GdPdBi2 (P4/nmm)

GdPdBi2 was modelled from GdPdSb2 (P4/nmm) by replacing Sb by Bi.

How was it computed?
PBEsol: plane-wave DFT (VASP), gave the structure
MACE-MPA-0: machine-learned potential, relaxed for itself
v2-sregTM: meta-GGA DFT (VASP), at the PBEsol geometry
r2SCAN: meta-GGA DFT (VASP), at the PBEsol geometry

Computing times, on virtual CPUs of a shared AMD EPYC server
Method | k-points | One run
PBEsol (VASP) | 8×8×4 | 11 min on 16 CPUs
v2-sregTM (VASP) | 8×8×4 | 8.2 min on 8 CPUs
r2SCAN (VASP) | 8×8×4 | 34 min on 8 CPUs
MACE-MPA-0 | n/a | under 1 s on 1 CPU
One run is the wall time to compute the 8-atom cell from scratch, at fixed geometry with those k-points, plus any analysis of its bands, orbitals and charges, which differs between methods.

PBEsol: Without U the 4f levels lie too near the Fermi level. v2-sregTM: Without U the 4f levels lie too near the Fermi level. r2SCAN: Without U the 4f levels lie too near the Fermi level. v2-sregTM is a simplified and regularised form of Tao and Mo's meta-GGA. The density of states is a broadened average over interpolated bands, and can be 20% or more from the value at the Fermi level itself. The spins were started parallel, and another order may lie lower.

Where are the atoms?
The crystal is tetragonal, P4/nmm (No. 129, origin choice 1), with a = 4.585 Å, c = 9.381 Å. Its sites are Pd 2a (0, 0, 0); Bi 2b (0, 0, 1/2), 2c (0, 1/2, 0.172); Gd 2c (1/2, 0, 0.229).

What does the calculation predict?
Property | Method and value
Formation energy (eV/atom) | PBEsol gives −0.693, MACE-MPA-0 gives −0.660
Spin moment per atom (μB) | PBEsol gives 1.74, v2-sregTM gives 1.76, r2SCAN gives 1.78
Volume per atom (Å³) | PBEsol gives 24.65, MACE-MPA-0 gives 25.85
Bulk modulus (GPa) | MACE-MPA-0 gives 61
Density of states at E_F (states/eV per atom) | PBEsol gives 0.70, v2-sregTM gives 0.63, r2SCAN gives 0.57

It has no band gap in PBEsol, and the states at the Fermi level are mainly Bi p, Gd f and Pd d.

What is known of its stability?
At 0 K, MACE-MPA-0 finds no imaginary vibration in a supercell of 32 atoms.